Relaxed structures: Rb3NbO8

Biaxial strain was applied to Rb3NbO8 in the (100) plane. Positive strain is tensile. Indices refer to the conventional cell of the ordered crystal (I-42m). The atoms and the rest of the lattice relaxed, so that the only stress is the imposed one.

Rb3NbO8 (I-42m), -0.5% biaxial strain in the (100) plane, relaxed in r2SCAN (VASP):
{"group": "I222", "cell": {"a": 7.062, "b": 7.12, "c": 7.931}, "sites": [["Nb", "2a", 0, 0, 0], ["O", "8k", 0.1351, 0.1353, 0.1863], ["O", "8k", 0.2057, 0.2043, 0.0195], ["Rb", "2c", 0, 0, 0.5], ["Rb", "4j", 0, 0.5, 0.2498]]}

Rb3NbO8 (I-42m), -0.5% biaxial strain in the (100) plane, relaxed in PBE (Quantum ESPRESSO):
{"group": "I222", "cell": {"a": 7.146, "b": 7.198, "c": 8.224}, "sites": [["Nb", "2a", 0, 0, 0], ["O", "8k", 0.1344, 0.1345, 0.1813], ["O", "8k", 0.2045, 0.2032, 0.0198], ["Rb", "2c", 0, 0, 0.5], ["Rb", "4j", 0, 0.5, 0.2501]]}

Rb3NbO8 (I-42m), -1% biaxial strain in the (100) plane, relaxed in r2SCAN (VASP):
{"group": "I222", "cell": {"a": 7.027, "b": 7.139, "c": 7.891}, "sites": [["Nb", "2a", 0, 0, 0], ["O", "8k", 0.1352, 0.1356, 0.187], ["O", "8k", 0.2066, 0.2038, 0.0194], ["Rb", "2c", 0, 0, 0.5], ["Rb", "4j", 0, 0.5, 0.2495]]}

Rb3NbO8 (I-42m), -1% biaxial strain in the (100) plane, relaxed in PBE (Quantum ESPRESSO):
{"group": "I222", "cell": {"a": 7.11, "b": 7.218, "c": 8.183}, "sites": [["Nb", "2a", 0, 0, 0], ["O", "8k", 0.1345, 0.1347, 0.1821], ["O", "8k", 0.2054, 0.2027, 0.0198], ["Rb", "2c", 0, 0, 0.5], ["Rb", "4j", 0, 0.5, 0.2502]]}

Rb3NbO8 (I-42m), -1.5% biaxial strain in the (100) plane, relaxed in r2SCAN (VASP):
{"group": "I222", "cell": {"a": 6.991, "b": 7.159, "c": 7.851}, "sites": [["Nb", "2a", 0, 0, 0], ["O", "8k", 0.1353, 0.1359, 0.1878], ["O", "8k", 0.2075, 0.2033, 0.0193], ["Rb", "2c", 0, 0, 0.5], ["Rb", "4j", 0, 0.5, 0.2491]]}

Rb3NbO8 (I-42m), -1.5% biaxial strain in the (100) plane, relaxed in PBE (Quantum ESPRESSO):
{"group": "I222", "cell": {"a": 7.074, "b": 7.237, "c": 8.142}, "sites": [["Nb", "2a", 0, 0, 0], ["O", "8k", 0.1346, 0.1349, 0.1829], ["O", "8k", 0.2063, 0.2022, 0.0198], ["Rb", "2c", 0, 0, 0.5], ["Rb", "4j", 0, 0.5, 0.2502]]}

Rb3NbO8 (I-42m), -1.5% biaxial strain in the (100) plane, other dimensions held, relaxed in r2SCAN (VASP):
{"group": "I222", "cell": {"a": 6.991, "b": 7.098, "c": 7.851}, "sites": [["Nb", "2a", 0, 0, 0], ["O", "8k", 0.1357, 0.1362, 0.1878], ["O", "8k", 0.2075, 0.2049, 0.0194], ["Rb", "2c", 0, 0, 0.5], ["Rb", "4j", 0, 0.5, 0.2493]]}

Rb3NbO8 (I-42m), -1.5% biaxial strain in the (100) plane, other dimensions held, relaxed in PBE (Quantum ESPRESSO):
{"group": "I222", "cell": {"a": 7.074, "b": 7.181, "c": 8.142}, "sites": [["Nb", "2a", 0, 0, 0], ["O", "8k", 0.135, 0.1353, 0.1829], ["O", "8k", 0.2063, 0.2036, 0.0198], ["Rb", "2c", 0, 0, 0.5], ["Rb", "4j", 0, 0.5, 0.25]]}
